Relaxed structures: Ce3Al

In Ce3Al, every Al atom was replaced by Ga, In or Sn. Each began in the structure of Ce3Al, and the atoms and the lattice relaxed within its symmetry.

Ce3Al (Pm-3m), unstable to distortion according to a learned potential, relaxed in LDA (VASP):
{"group": "Pm-3m", "cell": {"a": 4.514}, "sites": [["Al", "1a", 0, 0, 0], ["Ce", "3c", 0, 0.5, 0.5]]}

Ce3Ga (Pm-3m), unstable to distortion according to a learned potential, relaxed in LDA (VASP):
{"group": "Pm-3m", "cell": {"a": 4.474}, "sites": [["Ce", "3c", 0, 0.5, 0.5], ["Ga", "1a", 0, 0, 0]]}

Ce3In (Pm-3m), spin-polarized, unstable to distortion according to a learned potential, relaxed in LDA (VASP):
{"group": "Pm-3m", "cell": {"a": 4.63}, "sites": [["Ce", "3c", 0, 0.5, 0.5], ["In", "1a", 0, 0, 0]]}

Ce3Sn (Pm-3m), spin-polarized, unstable to distortion according to a learned potential, relaxed in LDA (VASP):
{"group": "Pm-3m", "cell": {"a": 4.63}, "sites": [["Ce", "3c", 0, 0.5, 0.5], ["Sn", "1a", 0, 0, 0]]}

Ce3Ga (Pm-3m), held on the lattice of Ce3Al, spin-polarized, relaxed in LDA (VASP):
{"group": "Pm-3m", "cell": {"a": 4.515}, "sites": [["Ce", "3c", 0, 0.5, 0.5], ["Ga", "1a", 0, 0, 0]]}
